Relaxed structures: Sc8As3Te4S

One point defect at a time was put into Sc8As3Te4S: Sc vacancy (next to 3 As and 3 Te); As-on-Sc antisite (next to 2 As, 1 S and 3 Te); As vacancy. The perfect cell has 32 atoms. Its lattice was held, and the atoms relaxed.

Sc8As3Te4S (R-3m), relaxed in r2SCAN:
{"group": "R-3m", "cell": {"a": 7.91, "c": 19.976}, "sites": [["As", "9d", 0, 0.5, 0.5], ["S", "3b", 0, 0, 0.5], ["Sc", "6c", 0, 0, 0.2378], ["Sc", "18h", 0.0038, 0.5019, 0.2365], ["Te", "3a", 0, 0, 0], ["Te", "9e", 0, 0.5, 0]]}

Sc8As3Te4S (R-3m), relaxed in PBEsol:
{"group": "R-3m", "cell": {"a": 7.799, "c": 19.76}, "sites": [["As", "9d", 0, 0.5, 0.5], ["S", "3b", 0, 0, 0.5], ["Sc", "6c", 0, 0, 0.2382], ["Sc", "18h", 0.0061, 0.5031, 0.2366], ["Te", "3a", 0, 0, 0], ["Te", "9e", 0, 0.5, 0]]}

A neutral Sc vacancy (next to 3 As and 3 Te) in Sc8As3Te4S (R-3m), 32-atom cell, relaxed in r2SCAN:
{"group": "R3m", "cell": {"a": 7.91, "c": 39.951}, "sites": [["As", "9b", 0.0005, 0.5002, 0.7504], ["As", "9b", 0.0008, 0.5004, 0.2494], ["S", "3a", 0, 0, 0.2496], ["S", "3a", 0, 0, 0.7499], ["Sc", "3a", 0, 0, 0.1216], ["Sc", "3a", 0, 0, 0.3814], ["Sc", "3a", 0, 0, 0.6193], ["Sc", "9b", 0.0001, 0.5, 0.881], ["Sc", "9b", 0.0022, 0.5011, 0.3813], ["Sc", "9b", 0.0032, 0.5016, 0.6173], ["Sc", "9b", 0.1694, 0.3389, 0.453], ["Te", "3a", 0, 0, 0.4998], ["Te", "3a", 0, 0, 0.9999], ["Te", "9b", 0.0027, 0.5013, 0], ["Te", "9b", 0.004, 0.502, 0.5002]]}

A neutral Sc vacancy (next to 3 As and 3 Te) in Sc8As3Te4S (R-3m), 32-atom cell, relaxed in PBEsol:
{"group": "R3m", "cell": {"a": 7.799, "c": 39.52}, "sites": [["As", "9b", 0.0012, 0.5006, 0.7505], ["As", "9b", 0.1688, 0.3376, 0.5821], ["S", "3a", 0, 0, 0.2496], ["S", "3a", 0, 0, 0.75], ["Sc", "3a", 0, 0, 0.1221], ["Sc", "3a", 0, 0, 0.3812], ["Sc", "3a", 0, 0, 0.6187], ["Sc", "9b", 0.0008, 0.5004, 0.6176], ["Sc", "9b", 0.002, 0.501, 0.8809], ["Sc", "9b", 0.0043, 0.5021, 0.3813], ["Sc", "9b", 0.1701, 0.3402, 0.453], ["Te", "3a", 0, 0, 0.4998], ["Te", "3a", 0, 0, 0], ["Te", "9b", 0.0017, 0.5009, 0.9999], ["Te", "9b", 0.0076, 0.5038, 0.5007]]}

A neutral As-on-Sc antisite (next to 2 As, 1 S and 3 Te) in Sc8As3Te4S (R-3m), 32-atom cell, relaxed in r2SCAN:
32
Lattice="3.9548 6.8499 0 7.9096 0 0 -3.9548 2.2833 -13.3171" pbc="T T T"
Te 0.022 2.31 -13.262
Te 1.966 5.676 -13.262
Te 5.926 5.712 -13.274
Te -3.922 2.265 -13.211
Sc 0.008 4.562 -11.409
Sc 3.939 4.573 -11.396
Sc 2.016 7.969 -11.403
Sc 5.919 8.002 -11.396
As 1.974 3.427 -9.952
As 5.929 3.41 -9.971
S 3.948 6.854 -9.96
As 7.921 6.86 -9.971
Sc 5.914 5.719 -8.626
Sc 0.005 2.29 -8.534
Sc 3.945 2.289 -8.53
Sc 1.975 5.7 -8.534
Te 5.928 1.144 -6.651
Te 4.028 4.606 -6.663
Te 7.803 4.628 -6.655
Te 5.934 7.909 -6.663
Sc 1.96 3.435 -5.051
Sc 5.858 3.25 -4.553
Sc 3.891 6.887 -4.65
Sc 8.024 7.002 -4.553
S 3.639 2.466 -3.396
As 0.202 2.498 -3.349
As 1.892 5.426 -3.349
As 5.926 5.712 -3.298
As 6.259 0.953 -2.735
Sc 1.972 1.14 -1.836
Sc 3.953 4.572 -1.836
Sc 7.844 4.604 -1.778

A neutral As-on-Sc antisite (next to 2 As, 1 S and 3 Te) in Sc8As3Te4S (R-3m), 32-atom cell, relaxed in PBEsol:
32
Lattice="3.8996 6.7543 0 7.7992 0 0 -3.8996 2.2514 -13.1733" pbc="T T T"
Te 3.914 2.243 -13.094
Te 0.055 2.287 -13.132
Te 1.947 5.563 -13.132
Te 5.846 5.631 -13.136
Sc 0.004 4.501 -11.285
Sc 3.892 4.525 -11.264
Sc 2.002 7.85 -11.292
Sc 5.826 7.875 -11.264
As -1.95 3.352 -9.865
As 0.021 6.767 -9.865
S 3.887 6.762 -9.86
As 1.948 3.378 -9.847
Sc 5.817 5.648 -8.552
Sc 0.01 2.237 -8.444
Sc 3.889 2.258 -8.431
Sc 1.967 5.627 -8.444
Te 5.847 1.127 -6.574
Te 3.984 4.547 -6.582
Te 7.676 4.574 -6.577
Te 5.853 7.785 -6.582
Sc 1.93 3.388 -5.013
Sc 3.844 6.787 -4.623
Sc 5.77 3.218 -4.527
Sc 7.897 6.903 -4.527
S 3.578 2.437 -3.353
As 0.189 2.418 -3.287
As 1.9 5.382 -3.287
As 5.844 5.632 -3.273
As 6.068 1 -2.649
Sc 1.979 1.112 -1.803
Sc 3.926 4.484 -1.803
Sc 7.729 4.543 -1.754

A neutral As vacancy in Sc8As3Te4S (R-3m), 32-atom cell, relaxed in r2SCAN:
{"group": "C2/m", "cell": {"a": 13.7, "b": 7.91, "c": 14.078, "beta": 108.93}, "sites": [["As", "2a", 0, 0, 0], ["As", "4e", 0.25, 0.25, 0], ["As", "4f", 0.25, 0.25, 0.5], ["S", "2b", 0, 0.5, 0], ["S", "2c", 0, 0, 0.5], ["Sc", "4i", 0.1297, 0, 0.3973], ["Sc", "4i", 0.13, 0.5, 0.8955], ["Sc", "4i", 0.1307, 0, 0.8924], ["Sc", "4i", 0.1322, 0.5, 0.3942], ["Sc", "8j", 0.1164, 0.2433, 0.6032], ["Sc", "8j", 0.1182, 0.2516, 0.106], ["Te", "4i", 0.2477, 0.5, 0.7476], ["Te", "4i", 0.2488, 0, 0.7466], ["Te", "8j", 0.0002, 0.2512, 0.2512]]}

A neutral As vacancy in Sc8As3Te4S (R-3m), 32-atom cell, relaxed in PBEsol:
{"group": "C2/m", "cell": {"a": 13.509, "b": 7.799, "c": 13.922, "beta": 108.87}, "sites": [["As", "2d", 0, 0.5, 0.5], ["As", "4e", 0.25, 0.25, 0], ["As", "4f", 0.25, 0.25, 0.5], ["S", "2b", 0, 0.5, 0], ["S", "2c", 0, 0, 0.5], ["Sc", "4i", 0.1286, 0.5, 0.8971], ["Sc", "4i", 0.1287, 0, 0.3953], ["Sc", "4i", 0.1306, 0.5, 0.3917], ["Sc", "4i", 0.1315, 0, 0.8938], ["Sc", "8j", 0.1159, 0.2569, 0.1035], ["Sc", "8j", 0.1176, 0.2462, 0.6061], ["Te", "4i", 0.2481, 0, 0.2479], ["Te", "4i", 0.2487, 0.5, 0.2462], ["Te", "8j", 0.0002, 0.249, 0.7511]]}
